Monoclinic V2FeNiS2 from first principles

This crystal was derived from Nb2FeNiS2 (Pm; itself made from CoSbS by substitution) by replacing Nb by V.

The geometry is from PBE (VASP, 500 eV cutoff) under symmetry constraints. Values from the machine-learned potential PET-OMat-S follow a separate relaxation.

Computing times, on virtual CPUs of a shared server
Method | k-points | One run
PBE (VASP) | 8×11×8 | 3.6 min on 6 CPUs
PET-OMat-S | n/a | under 1 s on 1 CPU
One run is the wall time to compute the 6-atom cell from scratch, at fixed geometry with those k-points, plus any analysis of its bands, orbitals and charges, which differs between methods.

The cell's proportions changed by 47% as it relaxed. The density of states is a broadened average over interpolated bands, and can be 20% or more from the value at the Fermi level itself. The formation energy's elemental references include the S8 molecule. Bulk V2FeNiS2 was computed with parallel spins. At its relaxed geometry under PBE, one antiparallel start ends about 35 meV per magnetic atom higher, and no other order was tried.

The crystal is monoclinic (Pm). Its primitive cell in extended XYZ format, in Å:
6
Lattice="4.317 0 -0.8301 0 3.1498 0 -0.9011 0 5.7813" pbc="T T T"
S 1.507 1.575 0.513
S 2.128 0 3.504
Fe 2.917 1.575 2.143
Ni 0.193 0 4.63
V 0.482 0 1.91
V 3.458 1.575 -0.648

At 0 K, PET-OMat-S finds no imaginary vibration in a supercell of 24 atoms.

Property | Method and value
Formation energy (eV/atom) | PBE gives −0.351, PET-OMat-S gives −0.355
Spin moment per atom (μB) | PBE gives 0.15
Volume per atom (Å³) | PBE gives 12.71, PET-OMat-S gives 12.76
Bulk modulus (GPa) | PET-OMat-S gives 142
Density of states at E_F (states/eV per atom) | PBE gives 0.85

It has no band gap in PBE, and the states at the Fermi level are mainly V d and Fe d.